Relaxed structures: Sr4CdCuP2As2

In Sr4CdCuP2As2, every Cu atom was replaced by Be, Sn, Hg or Pb. Each began in the structure of Sr4CdCuP2As2, and the atoms and the lattice relaxed within its symmetry.

Sr4CdCuP2As2 (Pm), relaxed in LDA (SIESTA):
{"group": "Pm", "cell": {"a": 7.357, "b": 4.149, "c": 8.98, "beta": 107.99}, "sites": [["As", "1a", 0.2741, 0, 0.6942], ["As", "1b", 0.6808, 0.5, 0.2907], ["Cd", "1b", 0.5011, 0.5, 0.7306], ["Cu", "1a", 0.5018, 0, 0.2608], ["P", "1a", 0.19, 0, 0.1853], ["P", "1b", 0.8422, 0.5, 0.8276], ["Sr", "1a", 0.7796, 0, 0.0462], ["Sr", "1a", 0.8106, 0, 0.5881], ["Sr", "1b", 0.1714, 0.5, 0.4033], ["Sr", "1b", 0.2485, 0.5, 0.9731]]}

Sr4BeCdP2As2 (Pm), relaxed in PBEsol (our DFT code):
{"group": "Pm", "cell": {"a": 7.441, "b": 4.177, "c": 9.036, "beta": 105.92}, "sites": [["As", "1a", 0.2776, 0, 0.6851], ["As", "1b", 0.6537, 0.5, 0.2985], ["Be", "1a", 0.486, 0, 0.262], ["Cd", "1b", 0.5033, 0.5, 0.7293], ["P", "1a", 0.1993, 0, 0.1811], ["P", "1b", 0.8382, 0.5, 0.8313], ["Sr", "1a", 0.7926, 0, 0.0549], ["Sr", "1a", 0.8188, 0, 0.5941], ["Sr", "1b", 0.1938, 0.5, 0.4016], ["Sr", "1b", 0.2366, 0.5, 0.9622]]}

Sr4BeCdP2As2 (Pm), relaxed in HSE06 (our DFT code):
{"group": "Pm", "cell": {"a": 7.571, "b": 4.206, "c": 9.18, "beta": 106.17}, "sites": [["As", "1a", 0.2749, 0, 0.6842], ["As", "1b", 0.6568, 0.5, 0.2975], ["Be", "1a", 0.4892, 0, 0.2603], ["Cd", "1b", 0.4987, 0.5, 0.7318], ["P", "1a", 0.2058, 0, 0.1823], ["P", "1b", 0.8313, 0.5, 0.8304], ["Sr", "1a", 0.799, 0, 0.0568], ["Sr", "1a", 0.8205, 0, 0.596], ["Sr", "1b", 0.1948, 0.5, 0.4003], ["Sr", "1b", 0.2288, 0.5, 0.9604]]}

Sr4CdSnP2As2 (Pm), unstable to distortion according to a learned potential, relaxed in PBEsol (our DFT code):
{"group": "Pm", "cell": {"a": 7.749, "b": 4.267, "c": 9.262, "beta": 109.91}, "sites": [["As", "1a", 0.2856, 0, 0.6983], ["As", "1b", 0.6838, 0.5, 0.2478], ["Cd", "1b", 0.5008, 0.5, 0.7129], ["P", "1a", 0.1718, 0, 0.1724], ["P", "1b", 0.8377, 0.5, 0.8229], ["Sn", "1a", 0.5029, 0, 0.3359], ["Sr", "1a", 0.7676, 0, 0.0218], ["Sr", "1a", 0.8636, 0, 0.6221], ["Sr", "1b", 0.138, 0.5, 0.3919], ["Sr", "1b", 0.248, 0.5, 0.974]]}

Sr4CdSnP2As2 (Pm), unstable to distortion according to a learned potential, relaxed in HSE06 (our DFT code):
{"group": "Pm", "cell": {"a": 7.741, "b": 4.335, "c": 9.824, "beta": 110.87}, "sites": [["As", "1a", 0.2737, 0, 0.6882], ["As", "1b", 0.677, 0.5, 0.2203], ["Cd", "1b", 0.4867, 0.5, 0.725], ["P", "1a", 0.1858, 0, 0.1828], ["P", "1b", 0.8309, 0.5, 0.8263], ["Sn", "1a", 0.5284, 0, 0.3223], ["Sr", "1a", 0.7769, 0, 0.0206], ["Sr", "1a", 0.8552, 0, 0.6392], ["Sr", "1b", 0.1406, 0.5, 0.3882], ["Sr", "1b", 0.2448, 0.5, 0.9869]]}

Sr4CdHgP2As2 (Pm), relaxed in PBEsol (our DFT code):
{"group": "Pm", "cell": {"a": 7.708, "b": 4.282, "c": 9.038, "beta": 105.23}, "sites": [["As", "1a", 0.2811, 0, 0.6851], ["As", "1b", 0.7227, 0.5, 0.3161], ["Cd", "1b", 0.4967, 0.5, 0.725], ["Hg", "1a", 0.5022, 0, 0.2739], ["P", "1a", 0.1757, 0, 0.172], ["P", "1b", 0.8229, 0.5, 0.8281], ["Sr", "1a", 0.7878, 0, 0.05], ["Sr", "1a", 0.8304, 0, 0.6019], ["Sr", "1b", 0.1704, 0.5, 0.3977], ["Sr", "1b", 0.21, 0.5, 0.9502]]}

Sr4CdHgP2As2 (Pm), relaxed in HSE06 (our DFT code):
{"group": "Pm", "cell": {"a": 7.883, "b": 4.308, "c": 9.194, "beta": 105.84}, "sites": [["As", "1a", 0.2766, 0, 0.6869], ["As", "1b", 0.7264, 0.5, 0.314], ["Cd", "1b", 0.4912, 0.5, 0.7297], ["Hg", "1a", 0.5078, 0, 0.2691], ["P", "1a", 0.1842, 0, 0.1748], ["P", "1b", 0.8154, 0.5, 0.8255], ["Sr", "1a", 0.7973, 0, 0.0515], ["Sr", "1a", 0.8318, 0, 0.6026], ["Sr", "1b", 0.1682, 0.5, 0.397], ["Sr", "1b", 0.201, 0.5, 0.9488]]}

Sr4CdPbP2As2 (Pm), unstable to distortion according to a learned potential, relaxed in PBEsol (our DFT code):
{"group": "Pm", "cell": {"a": 7.842, "b": 4.311, "c": 9.069, "beta": 109.71}, "sites": [["As", "1a", 0.2932, 0, 0.6954], ["As", "1b", 0.6872, 0.5, 0.2533], ["Cd", "1b", 0.5044, 0.5, 0.707], ["P", "1a", 0.1646, 0, 0.169], ["P", "1b", 0.8379, 0.5, 0.8196], ["Pb", "1a", 0.4992, 0, 0.3525], ["Sr", "1a", 0.7633, 0, 0.0212], ["Sr", "1a", 0.8759, 0, 0.6205], ["Sr", "1b", 0.125, 0.5, 0.3861], ["Sr", "1b", 0.2493, 0.5, 0.9754]]}

Sr4CdPbP2As2 (Pm), unstable to distortion according to a learned potential, relaxed in HSE06 (our DFT code):
{"group": "Pm", "cell": {"a": 7.866, "b": 4.368, "c": 9.491, "beta": 110.12}, "sites": [["As", "1a", 0.2859, 0, 0.692], ["As", "1b", 0.6816, 0.5, 0.2343], ["Cd", "1b", 0.4948, 0.5, 0.7166], ["P", "1a", 0.174, 0, 0.1768], ["P", "1b", 0.8322, 0.5, 0.8198], ["Pb", "1a", 0.5155, 0, 0.3398], ["Sr", "1a", 0.7713, 0, 0.0201], ["Sr", "1a", 0.8722, 0, 0.6332], ["Sr", "1b", 0.1268, 0.5, 0.3839], ["Sr", "1b", 0.2457, 0.5, 0.9835]]}

Sr4CdPbP2As2 (Pm), unstable to distortion according to a learned potential, relaxed in LDA (SIESTA):
{"group": "Pm", "cell": {"a": 7.799, "b": 4.265, "c": 8.787, "beta": 110.05}, "sites": [["As", "1a", 0.2982, 0, 0.6973], ["As", "1b", 0.6872, 0.5, 0.2596], ["Cd", "1b", 0.51, 0.5, 0.6967], ["P", "1a", 0.1586, 0, 0.1641], ["P", "1b", 0.8432, 0.5, 0.8229], ["Pb", "1a", 0.4925, 0, 0.3624], ["Sr", "1a", 0.754, 0, 0.0196], ["Sr", "1a", 0.8798, 0, 0.6174], ["Sr", "1b", 0.1195, 0.5, 0.3855], ["Sr", "1b", 0.257, 0.5, 0.9746]]}
